Relaxed structures: Ga3NPAs

Films of Ga3NPAs with (010) faces were cut to different thicknesses. Each has the bulk's composition, and bare surfaces. Indices refer to the conventional cell of the ordered crystal (Imm2). On the tetragonal axes of the simpler crystal in which P and As aren't told apart, (010) is of the type {100}. The in-plane lattice was held at the bulk's, and all atoms relaxed.

The (010) surface of Ga3NPAs (Imm2), 3.7 Å film, relaxed in HSE06 (VASP):
12
Lattice="15.4862 0 0 0 3.7004 0 0 0 14.8477" pbc="T T F"
As 6.123 0 5.109
Ga 7.502 1.85 5.637
N 9.304 1.85 6.022
Ga 10.056 0 6.142
P 12.333 0 6.361
Ga 5.012 0 7.225
Ga 12.755 1.85 7.623
P 4.59 1.85 8.487
Ga 2.313 1.85 8.705
N 1.561 0 8.826
Ga 15.245 0 9.21
As 13.866 1.85 9.738

The (010) surface of Ga3NPAs (Imm2), 3.7 Å film, relaxed in PBEsol (VASP):
12
Lattice="15.4393 0 0 0 3.6941 0 0 0 14.8477" pbc="T T F"
As 6.089 0 5.212
Ga 7.461 1.847 5.769
N 9.271 1.847 6.128
Ga 10.03 0 6.196
P 12.315 0 6.229
Ga 5.011 0 7.343
Ga 12.731 1.847 7.505
P 4.596 1.847 8.618
N 1.551 0 8.719
Ga 2.31 1.847 8.652
Ga 15.181 0 9.079
As 13.809 1.847 9.636

The (010) surface of Ga3NPAs (Imm2), 3.7 Å film, relaxed in r2SCAN (VASP):
12
Lattice="15.4574 0 0 0 3.7035 0 0 0 14.8477" pbc="T T F"
As 6.11 0 5.115
Ga 7.479 1.852 5.64
N 9.291 1.852 6.018
Ga 10.042 0 6.142
P 12.313 0 6.369
Ga 5.001 0 7.226
Ga 12.73 1.852 7.622
P 4.584 1.852 8.479
Ga 2.313 1.852 8.706
N 1.562 0 8.83
Ga 15.208 0 9.207
As 13.839 1.852 9.733

The (010) surface of Ga3NPAs (Imm2), 5.5 Å film, relaxed in HSE06 (VASP):
18
Lattice="15.4862 0 0 0 3.7004 0 0 0 16.6953" pbc="T T F"
As 6.664 0 6.121
P 11.282 0 6.197
N 1.485 0 6.714
Ga 12.51 1.85 6.73
Ga 2.219 1.85 6.785
Ga 7.913 1.85 6.881
Ga 0.408 0 8.348
Ga 5.468 0 8.348
Ga 10.189 0 8.348
P 4.028 1.85 8.348
N 9.184 1.85 8.348
As 14.338 1.85 8.348
Ga 7.913 1.85 9.814
Ga 2.219 1.85 9.91
N 1.485 0 9.982
Ga 12.51 1.85 9.965
P 11.282 0 10.498
As 6.664 0 10.574

The (010) surface of Ga3NPAs (Imm2), 5.5 Å film, relaxed in PBEsol (VASP):
18
Lattice="15.4393 0 0 0 3.6941 0 0 0 16.6953" pbc="T T F"
As 6.615 0 6.1
P 11.225 0 6.195
N 1.477 0 6.68
Ga 2.22 1.847 6.792
Ga 12.431 1.847 6.798
Ga 7.894 1.847 6.89
Ga 0.46 0 8.348
Ga 5.496 0 8.348
Ga 10.2 0 8.348
P 4.033 1.847 8.348
N 9.15 1.847 8.348
As 14.312 1.847 8.348
Ga 7.894 1.847 9.805
Ga 2.22 1.847 9.903
Ga 12.431 1.847 9.898
N 1.477 0 10.016
P 11.225 0 10.501
As 6.615 0 10.596

The (010) surface of Ga3NPAs (Imm2), 5.5 Å film, relaxed in r2SCAN (VASP):
18
Lattice="15.4574 0 0 0 3.7035 0 0 0 16.6953" pbc="T T F"
As 6.648 0 6.121
P 11.268 0 6.204
N 1.467 0 6.698
Ga 12.489 1.852 6.735
Ga 2.222 1.852 6.784
Ga 7.89 1.852 6.877
Ga 0.404 0 8.348
Ga 5.462 0 8.348
Ga 10.176 0 8.348
P 4.027 1.852 8.348
N 9.168 1.852 8.348
As 14.317 1.852 8.348
Ga 7.89 1.852 9.818
Ga 2.222 1.852 9.912
N 1.467 0 9.997
Ga 12.489 1.852 9.96
P 11.268 0 10.491
As 6.648 0 10.574

The (010) surface of Ga3NPAs (Imm2), 7.4 Å film, relaxed in HSE06 (VASP):
24
Lattice="15.4862 0 0 0 3.7004 0 0 0 18.543" pbc="T T F"
As 6.925 0 6.153
P 11.137 0 6.374
N 1.409 0 6.609
Ga 2.09 1.85 6.64
Ga 12.38 1.85 6.881
Ga 7.984 1.85 7.198
Ga 5.336 0 8.02
P 3.925 1.85 8.082
Ga 0.322 0 8.192
As 14.283 1.85 8.324
Ga 10.197 0 8.56
N 9.186 1.85 8.688
N 1.443 0 9.855
Ga 2.454 1.85 9.983
As 6.54 0 10.219
Ga 8.065 1.85 10.351
P 11.668 0 10.461
Ga 13.079 1.85 10.523
Ga 0.241 0 11.345
Ga 4.637 0 11.662
Ga 9.833 0 11.903
N 9.153 1.85 11.934
P 3.394 1.85 12.169
As 14.668 1.85 12.39

The (010) surface of Ga3NPAs (Imm2), 7.4 Å film, relaxed in PBEsol (VASP):
24
Lattice="15.4393 0 0 0 3.6941 0 0 0 18.543" pbc="T T F"
As 6.939 0 6.143
P 11.059 0 6.41
N 1.373 0 6.572
Ga 2.059 1.847 6.617
Ga 12.309 1.847 6.916
Ga 8.001 1.847 7.221
Ga 5.342 0 8
P 3.928 1.847 8.028
Ga 0.312 0 8.169
As 14.224 1.847 8.338
Ga 10.192 0 8.62
N 9.176 1.847 8.729
N 1.456 0 9.814
Ga 2.472 1.847 9.923
As 6.505 0 10.205
Ga 8.032 1.847 10.374
P 11.648 0 10.515
Ga 13.062 1.847 10.543
Ga 0.282 0 11.322
Ga 4.589 0 11.627
Ga 9.779 0 11.926
N 9.093 1.847 11.971
P 3.34 1.847 12.133
As 14.659 1.847 12.4

The (010) surface of Ga3NPAs (Imm2), 7.4 Å film, relaxed in r2SCAN (VASP):
24
Lattice="15.4574 0 0 0 3.7035 0 0 0 18.543" pbc="T T F"
As 6.893 0 6.162
P 11.118 0 6.37
N 1.41 0 6.603
Ga 2.103 1.852 6.648
Ga 12.356 1.852 6.869
Ga 7.959 1.852 7.19
Ga 5.328 0 8.044
P 3.923 1.852 8.099
Ga 0.317 0 8.188
As 14.258 1.852 8.308
Ga 10.182 0 8.552
N 9.168 1.852 8.683
N 1.439 0 9.86
Ga 2.454 1.852 9.991
As 6.529 0 10.235
P 11.652 0 10.444
Ga 8.046 1.852 10.355
Ga 13.057 1.852 10.499
Ga 0.23 0 11.353
Ga 4.627 0 11.674
Ga 9.832 0 11.895
N 9.139 1.852 11.94
P 3.389 1.852 12.173
As 14.621 1.852 12.381
